Relaxed structures: YSc2InN4

In YSc2InN4, every In atom was replaced by Al or Ga. Each began in the structure of YSc2InN4, and the atoms and the lattice relaxed within its symmetry.

YSc2AlN4 (Cmmm), relaxed in r2SCAN (VASP):
{"group": "Cmmm", "cell": {"a": 6.342, "b": 9.076, "c": 3.183}, "sites": [["Al", "2b", 0, 0.5, 0], ["N", "4h", 0.2262, 0.5, 0.5], ["N", "4i", 0, 0.2589, 0], ["Sc", "4f", 0.25, 0.25, 0.5], ["Y", "2a", 0, 0, 0]]}

YSc2AlN4 (Cmmm), relaxed in PBEsol (VASP):
{"group": "Cmmm", "cell": {"a": 6.298, "b": 9.033, "c": 3.166}, "sites": [["Al", "2b", 0, 0.5, 0], ["N", "4h", 0.2268, 0.5, 0.5], ["N", "4i", 0, 0.2581, 0], ["Sc", "4f", 0.25, 0.25, 0.5], ["Y", "2a", 0, 0, 0]]}

YSc2GaN4 (Cmmm), relaxed in PBEsol (VASP):
{"group": "Cmmm", "cell": {"a": 6.287, "b": 9.238, "c": 3.186}, "sites": [["Ga", "2b", 0, 0.5, 0], ["N", "4h", 0.2304, 0.5, 0.5], ["N", "4i", 0, 0.2504, 0], ["Sc", "4f", 0.25, 0.25, 0.5], ["Y", "2a", 0, 0, 0]]}

YSc2GaN4 (Cmmm), held on the lattice of YSc2InN4, relaxed in r2SCAN (VASP):
{"group": "Cmmm", "cell": {"a": 6.519, "b": 9.379, "c": 3.301}, "sites": [["Ga", "2b", 0, 0.5, 0], ["N", "4h", 0.2331, 0.5, 0.5], ["N", "4i", 0, 0.2519, 0], ["Sc", "4f", 0.25, 0.25, 0.5], ["Y", "2a", 0, 0, 0]]}

YSc2GaN4 (Cmmm), held on the lattice of YSc2InN4, relaxed in PBEsol (VASP):
{"group": "Cmmm", "cell": {"a": 6.465, "b": 9.328, "c": 3.28}, "sites": [["Ga", "2b", 0, 0.5, 0], ["N", "4h", 0.2336, 0.5, 0.5], ["N", "4i", 0, 0.2512, 0], ["Sc", "4f", 0.25, 0.25, 0.5], ["Y", "2a", 0, 0, 0]]}
